Relaxed structures: SnGe4

In SnGe4, every Sn atom was replaced by Si or Pb. Each began in the structure of SnGe4, and the atoms and the lattice relaxed within its symmetry.

SnGe4 (R-3m), relaxed in r2SCAN (VASP):
{"group": "R-3m", "cell": {"a": 4.126, "c": 51.376}, "sites": [["Ge", "6c", 0, 0, 0.0794], ["Ge", "6c", 0, 0, 0.1275], ["Ge", "6c", 0, 0, 0.269], ["Ge", "6c", 0, 0, 0.476], ["Sn", "6c", 0, 0, 0.3204]]}

SnGe4 (R-3m), relaxed in PBEsol (VASP):
{"group": "R-3m", "cell": {"a": 4.116, "c": 51.329}, "sites": [["Ge", "6c", 0, 0, 0.0794], ["Ge", "6c", 0, 0, 0.1275], ["Ge", "6c", 0, 0, 0.269], ["Ge", "6c", 0, 0, 0.4759], ["Sn", "6c", 0, 0, 0.3204]]}

SiGe4 (R-3m), relaxed in r2SCAN (VASP):
{"group": "R-3m", "cell": {"a": 3.975, "c": 48.701}, "sites": [["Ge", "6c", 0, 0, 0.0741], ["Ge", "6c", 0, 0, 0.1244], ["Ge", "6c", 0, 0, 0.2764], ["Ge", "6c", 0, 0, 0.4748], ["Si", "6c", 0, 0, 0.3258]]}

SiGe4 (R-3m), relaxed in PBEsol (VASP):
{"group": "R-3m", "cell": {"a": 3.973, "c": 48.663}, "sites": [["Ge", "6c", 0, 0, 0.074], ["Ge", "6c", 0, 0, 0.1244], ["Ge", "6c", 0, 0, 0.2765], ["Ge", "6c", 0, 0, 0.4748], ["Si", "6c", 0, 0, 0.3259]]}

PbGe4 (R-3m), unstable to distortion according to a learned potential, relaxed in PBEsol (VASP):
{"group": "R-3m", "cell": {"a": 3.918, "c": 57.8}, "sites": [["Ge", "6c", 0, 0, 0.0877], ["Ge", "6c", 0, 0, 0.1302], ["Ge", "6c", 0, 0, 0.2612], ["Ge", "6c", 0, 0, 0.4788], ["Pb", "6c", 0, 0, 0.3101]]}

PbGe4 (R-3m), held on the lattice of SnGe4, relaxed in r2SCAN (VASP):
{"group": "R-3m", "cell": {"a": 4.126, "c": 51.378}, "sites": [["Ge", "6c", 0, 0, 0.0816], ["Ge", "6c", 0, 0, 0.1289], ["Ge", "6c", 0, 0, 0.2657], ["Ge", "6c", 0, 0, 0.4764], ["Pb", "6c", 0, 0, 0.3179]]}

PbGe4 (R-3m), held on the lattice of SnGe4, relaxed in PBEsol (VASP):
{"group": "R-3m", "cell": {"a": 4.116, "c": 51.332}, "sites": [["Ge", "6c", 0, 0, 0.0818], ["Ge", "6c", 0, 0, 0.1291], ["Ge", "6c", 0, 0, 0.2654], ["Ge", "6c", 0, 0, 0.4763], ["Pb", "6c", 0, 0, 0.3175]]}
